Relaxed structures: TiMo2NbS8

In TiMo2NbS8, one Mo atom in 6 (site 2 of 2) was replaced by Fe or Sb. All runs used one cell of 36 atoms, in which the atoms and the lattice relaxed.

Fe substituting for Mo (site 2 of 2) in TiMo2NbS8 (P3m1), 1 in 6, spin-polarized, relaxed in PBE+D3(BJ) (VASP):
{"group": "P31m", "cell": {"a": 5.578, "c": 23.629}, "sites": [["Fe", "1a", 0, 0, 0.8764], ["Mo", "2b", "1/3", "2/3", 0.8765], ["Mo", "3c", 0, 0.3335, 0.627], ["Nb", "1a", 0, 0, 0.3735], ["Nb", "2b", "1/3", "2/3", 0.3735], ["S", "1a", 0, 0, 0.0585], ["S", "1a", 0, 0, 0.1871], ["S", "1a", 0, 0, 0.5617], ["S", "1a", 0, 0, 0.6919], ["S", "2b", "1/3", "2/3", 0.058], ["S", "2b", "1/3", "2/3", 0.1871], ["S", "2b", "1/3", "2/3", 0.5617], ["S", "2b", "1/3", "2/3", 0.6922], ["S", "3c", 0, 0.3196, 0.9392], ["S", "3c", 0, 0.3196, 0.814], ["S", "3c", 0, 0.3334, 0.3063], ["S", "3c", 0, 0.3334, 0.4412], ["Ti", "3c", 0, 0.3336, 0.1232]]}

Sb substituting for Mo (site 2 of 2) in TiMo2NbS8 (P3m1), 1 in 6, relaxed in PBE+D3(BJ) (VASP):
{"group": "P31m", "cell": {"a": 5.667, "c": 23.73}, "sites": [["Mo", "2b", "1/3", "2/3", 0.8758], ["Mo", "3c", 0, 0.3332, 0.6251], ["Nb", "1a", 0, 0, 0.3736], ["Nb", "2b", "1/3", "2/3", 0.3736], ["S", "1a", 0, 0, 0.0612], ["S", "1a", 0, 0, 0.1887], ["S", "1a", 0, 0, 0.5609], ["S", "1a", 0, 0, 0.6895], ["S", "2b", "1/3", "2/3", 0.0616], ["S", "2b", "1/3", "2/3", 0.1887], ["S", "2b", "1/3", "2/3", 0.5609], ["S", "2b", "1/3", "2/3", 0.6892], ["S", "3c", 0, 0.3333, 0.4403], ["S", "3c", 0, 0.3334, 0.3074], ["S", "3c", 0, 0.3653, 0.8091], ["S", "3c", 0, 0.3667, 0.9426], ["Sb", "1a", 0, 0, 0.8763], ["Ti", "3c", 0, 0.3331, 0.1255]]}
